Relaxed structures: La2AuCu

In La2AuCu, every Au atom was replaced by Zn, Ag or Cd. Each began in the structure of La2AuCu, and the atoms and the lattice relaxed within its symmetry.

La2AuCu (Pm), relaxed in LDA (VASP):
{"group": "Pm", "cell": {"a": 3.918, "b": 4.57, "c": 5.806, "beta": 108.85}, "sites": [["Au", "1b", 0.5585, 0.5, 0.1313], ["Cu", "1a", 0.6997, 0, 0.4211], ["La", "1a", 0.9914, 0, 0.994], ["La", "1b", 0.2651, 0.5, 0.5557]]}

La2AuCu (Pm), relaxed in SG4 (VASP):
{"group": "Pm", "cell": {"a": 3.949, "b": 4.628, "c": 5.859, "beta": 108.8}, "sites": [["Au", "1b", 0.5588, 0.5, 0.1318], ["Cu", "1a", 0.6986, 0, 0.4193], ["La", "1a", 0.9923, 0, 0.996], ["La", "1b", 0.2648, 0.5, 0.555]]}

La2AuCu (Pm), relaxed in r2SCAN+D3(BJ)-ATM+SOC (our DFT code):
{"group": "Pm", "cell": {"a": 3.959, "b": 4.658, "c": 5.95, "beta": 108.06}, "sites": [["Au", "1b", 0.5555, 0.5, 0.1236], ["Cu", "1a", 0.7025, 0, 0.4277], ["La", "1a", 0.9983, 0, 0.0026], ["La", "1b", 0.2583, 0.5, 0.5482]]}

La2AuCu (Pm), relaxed in HSE06 (our DFT code):
{"group": "Pm", "cell": {"a": 3.948, "b": 4.805, "c": 5.91, "beta": 105.8}, "sites": [["Au", "1b", 0.5623, 0.5, 0.1251], ["Cu", "1a", 0.6957, 0, 0.4258], ["La", "1a", 0.0087, 0, 0.0046], ["La", "1b", 0.2479, 0.5, 0.5467]]}

La2ZnCu (Amm2), relaxed in SG4 (VASP):
{"group": "Amm2", "cell": {"a": 4.486, "b": 3.753, "c": 11.613}, "sites": [["Cu", "2a", 0, 0, 0.3108], ["La", "2a", 0, 0, 0.0198], ["La", "2b", 0.5, 0, 0.7222], ["Zn", "2b", 0.5, 0, 0.4326]]}

La2AgCu (Amm2), relaxed in PBEsol (our DFT code):
{"group": "Amm2", "cell": {"a": 4.66, "b": 3.998, "c": 10.968}, "sites": [["Ag", "2b", 0.5, 0, 0.4379], ["Cu", "2a", 0, 0, 0.3039], ["La", "2a", 0, 0, 0.0165], ["La", "2b", 0.5, 0, 0.7271]]}

La2AgCu (started in Amm2), relaxed in LDA (VASP):
{"group": "Pm", "cell": {"a": 3.957, "b": 4.591, "c": 5.767, "beta": 110.01}, "sites": [["Ag", "1b", 0.5634, 0.5, 0.1443], ["Cu", "1a", 0.6951, 0, 0.4092], ["La", "1a", 0.9818, 0, 0.9818], ["La", "1b", 0.2743, 0.5, 0.5668]]}

La2AgCu (Amm2), relaxed in SG4 (VASP):
{"group": "Amm2", "cell": {"a": 4.672, "b": 3.995, "c": 10.978}, "sites": [["Ag", "2b", 0.5, 0, 0.4376], ["Cu", "2a", 0, 0, 0.3043], ["La", "2a", 0, 0, 0.0165], ["La", "2b", 0.5, 0, 0.7269]]}

La2AgCu (started in Amm2), relaxed in HSE06 (our DFT code):
{"group": "Pm", "cell": {"a": 4.078, "b": 4.903, "c": 5.882, "beta": 110.17}, "sites": [["Ag", "1b", 0.5604, 0.5, 0.1389], ["Cu", "1a", 0.6965, 0, 0.4112], ["La", "1a", 0.9883, 0, 0.9927], ["La", "1b", 0.2693, 0.5, 0.5593]]}

La2CdCu (started in Amm2), relaxed in LDA (VASP):
{"group": "Pm", "cell": {"a": 3.66, "b": 4.56, "c": 6.296, "beta": 106.88}, "sites": [["Cd", "1b", 0.5869, 0.5, 0.1556], ["Cu", "1a", 0.7126, 0, 0.407], ["La", "1a", 0.9872, 0, 0.9561], ["La", "1b", 0.3008, 0.5, 0.5833]]}

La2CdCu (started in Amm2), relaxed in SG4 (VASP):
{"group": "Pm", "cell": {"a": 3.703, "b": 4.676, "c": 6.357, "beta": 106.88}, "sites": [["Cd", "1b", 0.5849, 0.5, 0.1516], ["Cu", "1a", 0.7128, 0, 0.4069], ["La", "1a", 0.9912, 0, 0.9643], ["La", "1b", 0.2986, 0.5, 0.5792]]}

La2CdCu (Pm), held on the lattice of La2AuCu, relaxed in PBEsol (our DFT code):
{"group": "Pm", "cell": {"a": 3.947, "b": 4.624, "c": 5.872, "beta": 108.73}, "sites": [["Cd", "1b", 0.5674, 0.5, 0.1474], ["Cu", "1a", 0.6951, 0, 0.4114], ["La", "1a", 0.9764, 0, 0.9638], ["La", "1b", 0.2757, 0.5, 0.5795]]}

La2CdCu (Pm), held on the lattice of La2AuCu, relaxed in LDA (VASP):
{"group": "Pm", "cell": {"a": 3.918, "b": 4.57, "c": 5.806, "beta": 108.83}, "sites": [["Cd", "1b", 0.5687, 0.5, 0.1497], ["Cu", "1a", 0.6945, 0, 0.4104], ["La", "1a", 0.9746, 0, 0.9597], ["La", "1b", 0.2768, 0.5, 0.5822]]}

La2CdCu (Pm), held on the lattice of La2AuCu, relaxed in SG4 (VASP):
{"group": "Pm", "cell": {"a": 3.95, "b": 4.628, "c": 5.858, "beta": 108.79}, "sites": [["Cd", "1b", 0.5673, 0.5, 0.1469], ["Cu", "1a", 0.6949, 0, 0.4113], ["La", "1a", 0.977, 0, 0.9645], ["La", "1b", 0.2754, 0.5, 0.5794]]}

La2CdCu (Pm), held on the lattice of La2AuCu, relaxed in r2SCAN+D3(BJ)-ATM+SOC (our DFT code):
{"group": "Pm", "cell": {"a": 3.959, "b": 4.658, "c": 5.949, "beta": 108.05}, "sites": [["Cd", "1b", 0.5684, 0.5, 0.1469], ["Cu", "1a", 0.6954, 0, 0.4122], ["La", "1a", 0.9778, 0, 0.9636], ["La", "1b", 0.2731, 0.5, 0.5794]]}

La2CdCu (Pm), held on the lattice of La2AuCu, relaxed in HSE06 (our DFT code):
{"group": "Pm", "cell": {"a": 3.947, "b": 4.803, "c": 5.912, "beta": 105.78}, "sites": [["Cd", "1b", 0.5717, 0.5, 0.1381], ["Cu", "1a", 0.6924, 0, 0.4123], ["La", "1a", 0.9969, 0, 0.9808], ["La", "1b", 0.2535, 0.5, 0.5709]]}
